Monoclinic Pt2CuAl from first principles

This crystal was modelled from Ni2CuAl (P2/m; itself made from Cu by substitution) by replacing Ni by Pt.

Method
Structure relaxed by r2SCAN in the program VASP. Also run on that structure: the hybrid HSE06 (VASP) and RPA@r2SCAN (VASP). Relaxed separately: the machine-learned potential MACE-MPA-0.

Computing times, on virtual CPUs of a shared Intel Xeon server
Method | k-points | One run
r2SCAN (VASP) | 9×13×9 | not given
r2SCAN (GPAW) | 9×13×9 | 3.1 min on 8 CPUs
LAK (VASP) | 9×13×9 | not given
OFR2 (VASP) | 9×13×9 | not given
HSE06 (VASP) | 8×12×8 | not given
HSE03 (VASP) | 8×12×8 | not given
RPA@r2SCAN (VASP) | n/a | not given
MACE-MPA-0 | n/a | under 1 s on 1 CPU
One run is the wall time to compute the 4-atom cell from scratch, at fixed geometry with those k-points, plus any analysis of its bands, orbitals and charges, which differs between methods. HSE06 (VASP) takes its exact exchange from every second k-point along each axis. HSE03 (VASP) takes its exact exchange from every second k-point along each axis. The RPA's time for a cell covers about twenty starts of its program, on the primitive cell and several k-meshes, which count as one run.

The RPA's numerical error is about 5 meV per atom in a crystal with a clear gap and 15 in one without, or at times three times that, so it doesn't resolve smaller differences. The Fermi velocity is from interpolated bands, which at times puts it 10 to 20% too low. HSE06 tends to make a metal's bands too wide and its moments too large, so a GGA is often nearer to measurement. The density of states is a broadened average over interpolated bands, and can be 20% or more from the value at the Fermi level itself.

Structure
The crystal is monoclinic (P2/m). Its primitive cell in fractional coordinates:
a, b, c = 4.813, 2.876, 4.392 Å; α, β, γ = 90°, 111.05°, 90°
Al 0 0.5 0.5
Pt 0 0 0
Pt 0.5 0.5 0
Cu 0.5 0 0.5

Properties
Formation energy (eV/atom): r2SCAN gives −0.532, RPA@r2SCAN gives −0.519, MACE-MPA-0 gives −0.534
Volume per atom (Å³): r2SCAN gives 14.18, MACE-MPA-0 gives 14.48
Bulk modulus (GPa): MACE-MPA-0 gives 186
Density of states at E_F (states/eV per atom): r2SCAN gives 0.43, HSE06 gives 0.32
Mean Fermi velocity (10⁵ m/s): r2SCAN gives 5.3, HSE06 gives 7.5

It has no band gap in r2SCAN, and the states at the Fermi level are mainly Pt d. It has none in HSE06 or HSE03 either. The force field EAM has no result, as it relaxes the crystal to another structure.

Stability
At 0 K, MACE-MPA-0 finds no imaginary vibration in a supercell of 64 atoms.